Relaxed structures: Ga4AlP3Sb2

In Ga4AlP3Sb2, one Ga atom in 12 (site 2 of 4) was replaced by Ge, In or Pb. All runs used one cell of 30 atoms, in which the atoms and the lattice relaxed.

Ga4AlP3Sb2 (Cm), relaxed in r2SCAN+rVV10:
{"group": "Cm", "cell": {"a": 13.392, "b": 4.034, "c": 9.862, "beta": 119.53}, "sites": [["Al", "2a", 0.1146, 0.5, 0.4077], ["Ga", "2a", 0.2136, 0, 0.7996], ["Ga", "2a", 0.2806, 0.5, 0.1695], ["Ga", "2a", 0.3901, 0, 0.597], ["Ga", "2a", 0.4998, 0.5, 0.0251], ["P", "2a", 0.0986, 0.5, 0.157], ["P", "2a", 0.2007, 0, 0.5504], ["P", "2a", 0.3004, 0.5, 0.9433], ["Sb", "2a", 0.0053, 0, 0.7632], ["Sb", "2a", 0.3963, 0, 0.3373]]}

Ge substituting for Ga (site 2 of 4) in Ga4AlP3Sb2 (Cm), 1 in 12, relaxed in r2SCAN:
30
Lattice="-6.7714 -6.0681 0.0351 -6.7714 6.0681 0.0351 4.9695 0 -8.6143" pbc="T T T"
Ga -1.886 -2.023 -8.367
Ga 4.83 0.005 -8.398
Ga -1.941 2.018 -8.363
P -1.238 -4.047 -7.229
Ge -5.64 -2.023 -7.155
P -1.238 0.002 -7.229
Ga 1.156 -0.002 -7.152
P -1.351 4.045 -7.201
Ga -5.615 2.024 -7.117
Sb -4.882 -4.05 -5.651
Sb -4.882 0.005 -5.651
Sb -4.896 4.045 -5.647
Al -2.267 -4.032 -5.081
Al -2.267 -0.013 -5.081
Al -2.311 4.045 -5.049
P -1.82 2.015 -3.855
P -1.815 -2.023 -3.846
P -8.591 0.007 -3.82
Ga -6.268 -4.039 -3.419
Ga -6.268 -0.006 -3.419
Ga -6.269 4.045 -3.427
Sb -5.5 -2.023 -2.003
Sb -12.287 -0.007 -1.96
Sb -5.515 2.029 -1.995
Ga -2.875 -2.023 -1.715
Ga -9.647 0.008 -1.681
Ga -2.875 2.015 -1.716
P -9.107 -2.023 -0.484
P -2.419 0 -0.474
P -9.19 2.023 -0.439

Ge substituting for Ga (site 2 of 4) in Ga4AlP3Sb2 (Cm), 1 in 12, relaxed in PBEsol:
30
Lattice="-6.7384 -6.0629 0.0267 -6.7384 6.0629 0.0267 4.9348 0 -8.5784" pbc="T T T"
Ga 4.799 0.008 -8.36
Ga -1.909 -2.021 -8.321
Ga -1.94 2.013 -8.333
P -1.246 -4.044 -7.207
P -1.246 0.002 -7.207
P -1.322 4.042 -7.192
Ge -5.613 -2.021 -7.121
Ga 1.136 -0.007 -7.141
Ga -5.603 2.028 -7.115
Sb -4.862 -4.06 -5.642
Sb -4.862 0.018 -5.642
Sb -4.866 4.042 -5.649
Al -2.258 -4.031 -5.059
Al -2.258 -0.011 -5.059
Al -2.288 4.042 -5.035
P -1.814 -2.021 -3.835
P -8.559 0.004 -3.814
P -1.82 2.017 -3.841
Ga -6.242 -4.031 -3.413
Ga -6.242 -0.011 -3.413
Ga -6.237 4.042 -3.43
Sb -5.483 -2.021 -1.988
Sb -12.231 -0.004 -1.971
Sb -5.493 2.025 -1.998
Ga -2.861 -2.021 -1.709
Ga -9.605 0.011 -1.681
Ga -2.867 2.01 -1.708
P -9.091 -2.021 -0.486
P -2.404 -0.003 -0.482
P -9.143 2.023 -0.455

Ge substituting for Ga (site 2 of 4) in Ga4AlP3Sb2 (Cm), 1 in 12, relaxed in r2SCAN+rVV10:
30
Lattice="-6.7499 -6.0476 0.0381 -6.7499 6.0476 0.0381 4.9577 0 -8.5812" pbc="T T T"
Ga 4.818 0.005 -8.364
Ga -1.878 -2.016 -8.327
Ga -1.932 2.011 -8.326
P -1.231 -4.034 -7.198
P -1.231 0.002 -7.198
P -1.341 4.032 -7.171
Ge -5.621 -2.016 -7.129
Ga 1.154 -0.002 -7.128
Ga -5.596 2.018 -7.09
Sb -4.864 -4.035 -5.628
Sb -4.864 0.004 -5.628
Sb -4.878 4.032 -5.622
Al -2.259 -4.018 -5.058
Al -2.259 -0.013 -5.058
Al -2.301 4.032 -5.024
P -1.809 -2.016 -3.829
P -8.563 0.007 -3.798
P -1.813 2.008 -3.836
Ga -6.245 -4.024 -3.402
Ga -6.245 -0.007 -3.402
Ga -6.247 4.032 -3.41
Sb -5.479 -2.016 -1.987
Sb -5.494 2.022 -1.981
Sb -12.244 -0.006 -1.943
Ga -2.863 -2.016 -1.707
Ga -9.615 0.008 -1.669
Ga -2.865 2.008 -1.707
P -9.077 -2.016 -0.48
P -2.41 -0.001 -0.473
P -9.16 2.017 -0.435

In substituting for Ga (site 2 of 4) in Ga4AlP3Sb2 (Cm), 1 in 12, relaxed in r2SCAN:
30
Lattice="-6.762 -6.0955 0.0041 -6.762 6.0955 0.0041 4.9231 0 -8.6498" pbc="T T T"
Ga -1.92 -2.032 -8.459
Ga 4.762 0.01 -8.438
Ga -2 2.022 -8.434
P -1.275 -4.065 -7.294
P -1.275 0.001 -7.294
P -1.428 4.064 -7.287
In -5.65 -2.032 -7.184
Ga 1.121 -0.007 -7.178
Ga -5.641 2.039 -7.174
Sb -4.934 4.064 -5.716
Sb -4.866 -4.155 -5.647
Sb -4.866 0.092 -5.647
Al -2.27 -4.069 -5.124
Al -2.27 0.005 -5.124
Al -2.339 4.064 -5.104
P -1.834 -2.032 -3.888
P -8.571 0.003 -3.896
P -1.809 2.029 -3.9
Ga -6.281 4.064 -3.477
Ga -6.259 -4.078 -3.444
Ga -6.259 0.014 -3.444
Sb -5.491 -2.032 -2.058
Sb -12.292 -0.02 -2.02
Sb -5.53 2.051 -2.024
Ga -9.647 0.006 -1.765
Ga -2.885 2.026 -1.769
Ga -2.878 -2.032 -1.736
P -9.095 -2.032 -0.597
P -2.44 0.012 -0.496
P -9.202 2.02 -0.492

In substituting for Ga (site 2 of 4) in Ga4AlP3Sb2 (Cm), 1 in 12, relaxed in PBEsol:
30
Lattice="-6.738 -6.0769 0.0033 -6.738 6.0769 0.0033 4.9046 0 -8.6217" pbc="T T T"
Ga -1.919 -2.026 -8.426
Ga 4.74 0.011 -8.404
Ga -1.998 2.015 -8.401
P -1.272 -4.052 -7.275
P -1.272 0 -7.275
P -1.423 4.051 -7.265
In -5.633 -2.026 -7.166
Ga 1.112 -0.006 -7.165
Ga -5.626 2.032 -7.161
Sb -4.916 4.051 -5.706
Sb -4.847 -4.144 -5.634
Sb -4.847 0.093 -5.634
Al -2.257 -4.055 -5.106
Al -2.257 0.004 -5.106
Al -2.329 4.051 -5.084
P -1.83 -2.026 -3.873
P -8.542 0.003 -3.883
P -1.804 2.023 -3.886
Ga -6.257 4.051 -3.47
Ga -6.235 -4.066 -3.432
Ga -6.235 0.014 -3.432
Sb -5.47 -2.026 -2.046
Sb -12.248 -0.021 -2.008
Sb -5.51 2.047 -2.012
Ga -9.612 0.006 -1.759
Ga -2.874 2.019 -1.763
Ga -2.864 -2.026 -1.728
P -9.065 -2.026 -0.597
P -2.432 0.012 -0.498
P -9.17 2.013 -0.495

In substituting for Ga (site 2 of 4) in Ga4AlP3Sb2 (Cm), 1 in 12, relaxed in r2SCAN+rVV10:
30
Lattice="-6.7394 -6.075 0.0046 -6.7394 6.075 0.0046 4.9073 0 -8.6207" pbc="T T T"
Ga -1.913 -2.025 -8.428
Ga 4.745 0.011 -8.407
Ga -1.994 2.014 -8.403
P -1.27 -4.051 -7.27
P -1.27 0.001 -7.27
P -1.425 4.05 -7.262
In -5.633 -2.025 -7.164
Ga 1.116 -0.006 -7.158
Ga -5.624 2.031 -7.153
Sb -4.918 4.05 -5.699
Sb -4.849 -4.141 -5.629
Sb -4.849 0.091 -5.629
Al -2.261 -4.054 -5.105
Al -2.261 0.004 -5.105
Al -2.331 4.05 -5.083
P -1.828 -2.025 -3.873
P -8.542 0.003 -3.881
P -1.803 2.022 -3.886
Ga -6.259 4.05 -3.465
Ga -6.236 -4.064 -3.43
Ga -6.236 0.014 -3.43
Sb -5.47 -2.025 -2.048
Sb -12.25 -0.02 -2.009
Sb -5.51 2.045 -2.013
Ga -9.614 0.006 -1.758
Ga -2.875 2.019 -1.763
Ga -2.866 -2.025 -1.729
P -9.063 -2.025 -0.597
P -2.431 0.013 -0.496
P -9.171 2.012 -0.491

Pb substituting for Ga (site 2 of 4) in Ga4AlP3Sb2 (Cm), 1 in 12, relaxed in r2SCAN:
30
Lattice="-6.832 -6.0909 0.0405 -6.832 6.0909 0.0405 5.0206 0 -8.6798" pbc="T T T"
Ga -1.82 -2.03 -8.456
Ga 4.822 0.02 -8.464
Ga -2.01 2.011 -8.424
P -1.232 -4.066 -7.284
Pb -5.734 -2.03 -7.284
P -1.232 0.005 -7.284
Ga 1.178 0 -7.184
P -1.623 4.061 -7.247
Ga -5.654 2.031 -7.144
Sb -4.982 4.061 -5.66
Sb -4.869 -4.168 -5.584
Sb -4.869 0.107 -5.584
Al -2.252 -4.054 -5.12
Al -2.252 -0.007 -5.12
Al -2.385 4.061 -5.043
P -1.83 -2.03 -3.87
P -8.625 0.018 -3.858
P -1.793 2.012 -3.898
Ga -6.304 -4.079 -3.39
Ga -6.304 0.019 -3.39
Ga -6.35 4.061 -3.431
Sb -5.501 -2.03 -2.03
Sb -5.566 2.066 -1.965
Sb -12.398 -0.036 -1.924
Ga -2.89 2.018 -1.779
Ga -2.888 -2.03 -1.727
Ga -9.722 0.013 -1.739
P -9.018 -2.03 -0.685
P -2.474 0.021 -0.484
P -9.306 2.009 -0.444

Pb substituting for Ga (site 2 of 4) in Ga4AlP3Sb2 (Cm), 1 in 12, relaxed in PBEsol:
30
Lattice="-6.8007 -6.0788 0.0387 -6.8007 6.0788 0.0387 4.9956 0 -8.6488" pbc="T T T"
Ga -1.824 -2.026 -8.416
Ga 4.798 0.023 -8.429
Ga -2.003 2.003 -8.391
P -1.229 -4.057 -7.262
Pb -5.711 -2.026 -7.255
P -1.229 0.004 -7.262
Ga 1.168 -0.001 -7.174
P -1.611 4.053 -7.227
Ga -5.633 2.027 -7.135
Sb -4.95 4.053 -5.655
Sb -4.85 -4.167 -5.568
Sb -4.85 0.115 -5.568
Al -2.239 -4.044 -5.102
Al -2.239 -0.009 -5.102
Al -2.364 4.053 -5.018
P -1.827 -2.026 -3.854
P -1.787 2.007 -3.883
P -8.587 0.019 -3.845
Ga -6.275 -4.073 -3.376
Ga -6.275 0.02 -3.376
Ga -6.317 4.053 -3.43
Sb -5.48 -2.026 -2.016
Sb -5.54 2.066 -1.955
Sb -12.341 -0.04 -1.916
Ga -2.878 2.011 -1.773
Ga -2.872 -2.026 -1.716
Ga -9.679 0.015 -1.734
P -8.991 -2.026 -0.68
P -2.462 0.021 -0.488
P -9.262 2.006 -0.449

Pb substituting for Ga (site 2 of 4) in Ga4AlP3Sb2 (Cm), 1 in 12, relaxed in r2SCAN+rVV10:
30
Lattice="-6.8124 -6.067 0.0453 -6.8124 6.067 0.0453 5.0125 0 -8.6456" pbc="T T T"
Ga -1.804 -2.022 -8.413
Ga 4.811 0.022 -8.429
Ga -2.001 2.001 -8.384
P -1.221 -4.051 -7.251
Pb -5.724 -2.022 -7.272
P -1.221 0.006 -7.251
Ga 1.18 0.003 -7.156
P -1.622 4.045 -7.21
Ga -5.632 2.02 -7.11
Sb -4.853 -4.141 -5.561
Sb -4.853 0.096 -5.561
Sb -4.965 4.045 -5.63
Al -2.244 -4.035 -5.096
Al -2.244 -0.01 -5.096
Al -2.377 4.045 -5.01
P -1.785 2.002 -3.878
P -1.823 -2.022 -3.848
P -8.598 0.02 -3.833
Ga -6.281 -4.063 -3.371
Ga -6.281 0.019 -3.371
Ga -6.329 4.045 -3.41
Sb -5.479 -2.022 -2.013
Sb -12.358 -0.037 -1.901
Sb -5.546 2.059 -1.946
Ga -2.88 2.01 -1.77
Ga -2.875 -2.022 -1.716
Ga -9.692 0.013 -1.725
P -8.981 -2.022 -0.681
P -2.468 0.022 -0.481
P -9.28 2 -0.436
